Relaxed structures: MnGaAl

In MnGaAl, a fraction x of the Al atoms was replaced by In. Every composition used one cell of 12 atoms with 4 of these sites, and the atoms and the lattice relaxed.

MnGaAl (Amm2), spin-polarized, relaxed in PBEsol:
{"group": "Amm2", "cell": {"a": 4.206, "b": 5.227, "c": 8.406}, "sites": [["Al", "2a", 0, 0, 0.252], ["Al", "2b", 0.5, 0, 0.4975], ["Ga", "2a", 0, 0, 0.7481], ["Ga", "2b", 0.5, 0, 0.0053], ["Mn", "4d", 0, 0.2472, 0]]}

MnGaAl (Amm2), spin-polarized, relaxed in HSE06 (doubtful):
{"group": "Amm2", "cell": {"a": 4.417, "b": 5.487, "c": 8.935}, "sites": [["Al", "2a", 0, 0, 0.2514], ["Al", "2b", 0.5, 0, 0.4578], ["Ga", "2a", 0, 0, 0.7496], ["Ga", "2b", 0.5, 0, 0.043], ["Mn", "4d", 0, 0.2495, 0.0005]]}

Mn4Ga4Al3In (Imm2), spin-polarized, relaxed in r2SCAN (doubtful):
{"group": "Imm2", "cell": {"a": 5.33, "b": 8.647, "c": 8.843}, "sites": [["Al", "2b", 0, 0.5, 0.2517], ["Al", "4d", 0, 0.2503, 0.5058], ["Ga", "2a", 0, 0, 0.7483], ["Ga", "2b", 0, 0.5, 0.7477], ["Ga", "4d", 0, 0.2501, 0.9974], ["In", "2a", 0, 0, 0.2515], ["Mn", "4c", 0.2438, 0.5, 0.0062], ["Mn", "4c", 0.2483, 0.5, 0.4937]]}

Mn2Ga2AlIn (Amm2), spin-polarized, relaxed in PBEsol:
{"group": "Amm2", "cell": {"a": 4.207, "b": 5.355, "c": 8.82}, "sites": [["Al", "2b", 0.5, 0, 0.5115], ["Ga", "2a", 0, 0, 0.7476], ["Ga", "2b", 0.5, 0, 0.991], ["In", "2a", 0, 0, 0.2521], ["Mn", "4d", 0, 0.247, 0.0003]]}

Mn2Ga2AlIn (Amm2), spin-polarized, relaxed in r2SCAN (doubtful):
{"group": "Amm2", "cell": {"a": 4.326, "b": 5.403, "c": 9.079}, "sites": [["Al", "2b", 0.5, 0, 0.5195], ["Ga", "2a", 0, 0, 0.7477], ["Ga", "2b", 0.5, 0, 0.9849], ["In", "2a", 0, 0, 0.2512], ["Mn", "4d", 0, 0.2478, 0.9997]]}

Mn2Ga2AlIn (Amm2), spin-polarized, relaxed in HSE06 (doubtful):
{"group": "Amm2", "cell": {"a": 4.417, "b": 5.676, "c": 9.377}, "sites": [["Al", "2b", 0.5, 0, 0.5438], ["Ga", "2a", 0, 0, 0.746], ["Ga", "2b", 0.5, 0, 0.9685], ["In", "2a", 0, 0, 0.2494], ["Mn", "4d", 0, 0.2487, 0.9975]]}

Mn4Ga4AlIn3 (Imm2), spin-polarized, not the ground state, relaxed in r2SCAN (doubtful):
{"group": "Imm2", "cell": {"a": 5.561, "b": 8.995, "c": 9.002}, "sites": [["Al", "2b", 0, 0.5, 0.5423], ["Ga", "2a", 0, 0, 0.0145], ["Ga", "2b", 0, 0.5, 0.9563], ["Ga", "4d", 0, 0.2641, 0.7488], ["In", "2a", 0, 0, 0.4904], ["In", "4d", 0, 0.3228, 0.2509], ["Mn", "8e", 0.2434, 0.2422, 0.0007]]}

MnGaIn (Amm2), spin-polarized, relaxed in PBEsol:
{"group": "Amm2", "cell": {"a": 4.394, "b": 5.496, "c": 8.862}, "sites": [["Ga", "2a", 0, 0, 0.7461], ["Ga", "2b", 0.5, 0, 0.9882], ["In", "2a", 0, 0, 0.2547], ["In", "2b", 0.5, 0, 0.5166], ["Mn", "4d", 0, 0.2294, 0.9986]]}

MnGaIn (Amm2), spin-polarized, relaxed in r2SCAN (doubtful):
{"group": "Amm2", "cell": {"a": 4.518, "b": 5.695, "c": 9.204}, "sites": [["Ga", "2a", 0, 0, 0.7475], ["Ga", "2b", 0.5, 0, 0.972], ["In", "2a", 0, 0, 0.2506], ["In", "2b", 0.5, 0, 0.5408], ["Mn", "4d", 0, 0.237, 0.9959]]}

MnGaIn (Amm2), spin-polarized, relaxed in HSE06 (doubtful):
{"group": "Amm2", "cell": {"a": 4.621, "b": 5.85, "c": 9.483}, "sites": [["Ga", "2a", 0, 0, 0.7467], ["Ga", "2b", 0.5, 0, 0.9669], ["In", "2a", 0, 0, 0.248], ["In", "2b", 0.5, 0, 0.5531], ["Mn", "4d", 0, 0.2403, 0.9941]]}
